Relaxed structures: Hf3Nb5Ru4

A uniaxial stress strained Hf3Nb5Ru4 along [001]. Positive strain is tensile. The atoms and the rest of the lattice relaxed, so that the only stress is the imposed one.

Hf3Nb5Ru4 (I4/mmm), relaxed in r2SCAN:
{"group": "I4/mmm", "cell": {"a": 4.507, "c": 20.427}, "sites": [["Hf", "2b", 0, 0, 0.5], ["Hf", "4d", 0, 0.5, 0.25], ["Nb", "2a", 0, 0, 0], ["Nb", "4e", 0, 0, 0.1567], ["Nb", "4e", 0, 0, 0.344], ["Ru", "8g", 0, 0.5, 0.0775]]}

Hf3Nb5Ru4 (I4/mmm), relaxed in r2SCAN+D3(BJ)-ATM+SOC:
{"group": "I4/mmm", "cell": {"a": 4.499, "c": 20.321}, "sites": [["Hf", "2b", 0, 0, 0.5], ["Hf", "4d", 0, 0.5, 0.25], ["Nb", "2a", 0, 0, 0], ["Nb", "4e", 0, 0, 0.157], ["Nb", "4e", 0, 0, 0.3436], ["Ru", "8g", 0, 0.5, 0.0777]]}

Hf3Nb5Ru4 (I4/mmm), relaxed in HSE06:
{"group": "I4/mmm", "cell": {"a": 4.462, "c": 20.725}, "sites": [["Hf", "2b", 0, 0, 0.5], ["Hf", "4d", 0, 0.5, 0.25], ["Nb", "2a", 0, 0, 0], ["Nb", "4e", 0, 0, 0.1558], ["Nb", "4e", 0, 0, 0.3449], ["Ru", "8g", 0, 0.5, 0.0758]]}

Hf3Nb5Ru4 (I4/mmm), -2% uniaxial strain along [001], relaxed in r2SCAN:
{"group": "I4/mmm", "cell": {"a": 4.537, "c": 20.019}, "sites": [["Hf", "2b", 0, 0, 0.5], ["Hf", "4d", 0, 0.5, 0.25], ["Nb", "2a", 0, 0, 0], ["Nb", "4e", 0, 0, 0.1577], ["Nb", "4e", 0, 0, 0.343], ["Ru", "8g", 0, 0.5, 0.0784]]}

Hf3Nb5Ru4 (I4/mmm), -2% uniaxial strain along [001], relaxed in PBEsol:
{"group": "I4/mmm", "cell": {"a": 4.523, "c": 19.664}, "sites": [["Hf", "2b", 0, 0, 0.5], ["Hf", "4d", 0, 0.5, 0.25], ["Nb", "2a", 0, 0, 0], ["Nb", "4e", 0, 0, 0.1583], ["Nb", "4e", 0, 0, 0.3423], ["Ru", "8g", 0, 0.5, 0.0791]]}

Hf3Nb5Ru4 (I4/mmm), -2% uniaxial strain along [001], relaxed in r2SCAN+D3(BJ)-ATM+SOC:
{"group": "I4/mmm", "cell": {"a": 4.528, "c": 19.915}, "sites": [["Hf", "2b", 0, 0, 0.5], ["Hf", "4d", 0, 0.5, 0.25], ["Nb", "2a", 0, 0, 0], ["Nb", "4e", 0, 0, 0.158], ["Nb", "4e", 0, 0, 0.3427], ["Ru", "8g", 0, 0.5, 0.0785]]}

Hf3Nb5Ru4 (I4/mmm), -2% uniaxial strain along [001], relaxed in HSE06:
{"group": "I4/mmm", "cell": {"a": 4.491, "c": 20.319}, "sites": [["Hf", "2b", 0, 0, 0.5], ["Hf", "4d", 0, 0.5, 0.25], ["Nb", "2a", 0, 0, 0], ["Nb", "4e", 0, 0, 0.1566], ["Nb", "4e", 0, 0, 0.344], ["Ru", "8g", 0, 0.5, 0.0769]]}

Hf3Nb5Ru4 (I4/mmm), -1% uniaxial strain along [001], relaxed in r2SCAN:
{"group": "I4/mmm", "cell": {"a": 4.522, "c": 20.223}, "sites": [["Hf", "2b", 0, 0, 0.5], ["Hf", "4d", 0, 0.5, 0.25], ["Nb", "2a", 0, 0, 0], ["Nb", "4e", 0, 0, 0.1572], ["Nb", "4e", 0, 0, 0.3434], ["Ru", "8g", 0, 0.5, 0.078]]}

Hf3Nb5Ru4 (I4/mmm), -1% uniaxial strain along [001], relaxed in PBEsol:
{"group": "I4/mmm", "cell": {"a": 4.508, "c": 19.865}, "sites": [["Hf", "2b", 0, 0, 0.5], ["Hf", "4d", 0, 0.5, 0.25], ["Nb", "2a", 0, 0, 0], ["Nb", "4e", 0, 0, 0.1579], ["Nb", "4e", 0, 0, 0.3427], ["Ru", "8g", 0, 0.5, 0.0789]]}

Hf3Nb5Ru4 (I4/mmm), -1% uniaxial strain along [001], relaxed in r2SCAN+D3(BJ)-ATM+SOC:
{"group": "I4/mmm", "cell": {"a": 4.513, "c": 20.119}, "sites": [["Hf", "2b", 0, 0, 0.5], ["Hf", "4d", 0, 0.5, 0.25], ["Nb", "2a", 0, 0, 0], ["Nb", "4e", 0, 0, 0.1575], ["Nb", "4e", 0, 0, 0.3431], ["Ru", "8g", 0, 0.5, 0.0782]]}

Hf3Nb5Ru4 (I4/mmm), -1% uniaxial strain along [001], relaxed in HSE06:
{"group": "I4/mmm", "cell": {"a": 4.476, "c": 20.527}, "sites": [["Hf", "2b", 0, 0, 0.5], ["Hf", "4d", 0, 0.5, 0.25], ["Nb", "2a", 0, 0, 0], ["Nb", "4e", 0, 0, 0.1561], ["Nb", "4e", 0, 0, 0.3445], ["Ru", "8g", 0, 0.5, 0.0763]]}

Hf3Nb5Ru4 (I4/mmm), +1% uniaxial strain along [001], relaxed in r2SCAN:
{"group": "I4/mmm", "cell": {"a": 4.492, "c": 20.632}, "sites": [["Hf", "2b", 0, 0, 0.5], ["Hf", "4d", 0, 0.5, 0.25], ["Nb", "2a", 0, 0, 0], ["Nb", "4e", 0, 0, 0.1562], ["Nb", "4e", 0, 0, 0.3444], ["Ru", "8g", 0, 0.5, 0.077]]}

Hf3Nb5Ru4 (I4/mmm), +1% uniaxial strain along [001], relaxed in PBEsol:
{"group": "I4/mmm", "cell": {"a": 4.478, "c": 20.266}, "sites": [["Hf", "2b", 0, 0, 0.5], ["Hf", "4d", 0, 0.5, 0.25], ["Nb", "2a", 0, 0, 0], ["Nb", "4e", 0, 0, 0.1569], ["Nb", "4e", 0, 0, 0.3437], ["Ru", "8g", 0, 0.5, 0.0782]]}

Hf3Nb5Ru4 (I4/mmm), +1% uniaxial strain along [001], relaxed in r2SCAN+D3(BJ)-ATM+SOC:
{"group": "I4/mmm", "cell": {"a": 4.484, "c": 20.525}, "sites": [["Hf", "2b", 0, 0, 0.5], ["Hf", "4d", 0, 0.5, 0.25], ["Nb", "2a", 0, 0, 0], ["Nb", "4e", 0, 0, 0.1566], ["Nb", "4e", 0, 0, 0.3441], ["Ru", "8g", 0, 0.5, 0.0772]]}

Hf3Nb5Ru4 (I4/mmm), +1% uniaxial strain along [001], relaxed in HSE06:
{"group": "I4/mmm", "cell": {"a": 4.449, "c": 20.941}, "sites": [["Hf", "2b", 0, 0, 0.5], ["Hf", "4d", 0, 0.5, 0.25], ["Nb", "2a", 0, 0, 0], ["Nb", "4e", 0, 0, 0.1553], ["Nb", "4e", 0, 0, 0.3453], ["Ru", "8g", 0, 0.5, 0.0753]]}

Hf3Nb5Ru4 (I4/mmm), +2% uniaxial strain along [001], relaxed in r2SCAN:
{"group": "I4/mmm", "cell": {"a": 4.477, "c": 20.836}, "sites": [["Hf", "2b", 0, 0, 0.5], ["Hf", "4d", 0, 0.5, 0.25], ["Nb", "2a", 0, 0, 0], ["Nb", "4e", 0, 0, 0.1558], ["Nb", "4e", 0, 0, 0.3449], ["Ru", "8g", 0, 0.5, 0.0765]]}

Hf3Nb5Ru4 (I4/mmm), +2% uniaxial strain along [001], relaxed in PBEsol:
{"group": "I4/mmm", "cell": {"a": 4.464, "c": 20.467}, "sites": [["Hf", "2b", 0, 0, 0.5], ["Hf", "4d", 0, 0.5, 0.25], ["Nb", "2a", 0, 0, 0], ["Nb", "4e", 0, 0, 0.1564], ["Nb", "4e", 0, 0, 0.3442], ["Ru", "8g", 0, 0.5, 0.0777]]}

Hf3Nb5Ru4 (I4/mmm), +2% uniaxial strain along [001], relaxed in r2SCAN+D3(BJ)-ATM+SOC:
{"group": "I4/mmm", "cell": {"a": 4.469, "c": 20.728}, "sites": [["Hf", "2b", 0, 0, 0.5], ["Hf", "4d", 0, 0.5, 0.25], ["Nb", "2a", 0, 0, 0], ["Nb", "4e", 0, 0, 0.1561], ["Nb", "4e", 0, 0, 0.3446], ["Ru", "8g", 0, 0.5, 0.0767]]}

Hf3Nb5Ru4 (I4/mmm), +2% uniaxial strain along [001], relaxed in HSE06:
{"group": "I4/mmm", "cell": {"a": 4.436, "c": 21.149}, "sites": [["Hf", "2b", 0, 0, 0.5], ["Hf", "4d", 0, 0.5, 0.25], ["Nb", "2a", 0, 0, 0], ["Nb", "4e", 0, 0, 0.1549], ["Nb", "4e", 0, 0, 0.3458], ["Ru", "8g", 0, 0.5, 0.0749]]}

Hf3Nb5Ru4 (I4/mmm), +2% uniaxial strain along [001], other dimensions held, relaxed in r2SCAN:
{"group": "I4/mmm", "cell": {"a": 4.506, "c": 20.836}, "sites": [["Hf", "2b", 0, 0, 0.5], ["Hf", "4d", 0, 0.5, 0.25], ["Nb", "2a", 0, 0, 0], ["Nb", "4e", 0, 0, 0.1557], ["Nb", "4e", 0, 0, 0.345], ["Ru", "8g", 0, 0.5, 0.0765]]}

Hf3Nb5Ru4 (I4/mmm), +2% uniaxial strain along [001], other dimensions held, relaxed in PBEsol:
{"group": "I4/mmm", "cell": {"a": 4.493, "c": 20.467}, "sites": [["Hf", "2b", 0, 0, 0.5], ["Hf", "4d", 0, 0.5, 0.25], ["Nb", "2a", 0, 0, 0], ["Nb", "4e", 0, 0, 0.1563], ["Nb", "4e", 0, 0, 0.3443], ["Ru", "8g", 0, 0.5, 0.0777]]}

Hf3Nb5Ru4 (I4/mmm), +2% uniaxial strain along [001], other dimensions held, relaxed in r2SCAN+D3(BJ)-ATM+SOC:
{"group": "I4/mmm", "cell": {"a": 4.499, "c": 20.728}, "sites": [["Hf", "2b", 0, 0, 0.5], ["Hf", "4d", 0, 0.5, 0.25], ["Nb", "2a", 0, 0, 0], ["Nb", "4e", 0, 0, 0.156], ["Nb", "4e", 0, 0, 0.3446], ["Ru", "8g", 0, 0.5, 0.0767]]}

Hf3Nb5Ru4 (I4/mmm), +2% uniaxial strain along [001], other dimensions held, relaxed in HSE06:
{"group": "I4/mmm", "cell": {"a": 4.462, "c": 21.149}, "sites": [["Hf", "2b", 0, 0, 0.5], ["Hf", "4d", 0, 0.5, 0.25], ["Nb", "2a", 0, 0, 0], ["Nb", "4e", 0, 0, 0.1548], ["Nb", "4e", 0, 0, 0.3458], ["Ru", "8g", 0, 0.5, 0.0749]]}
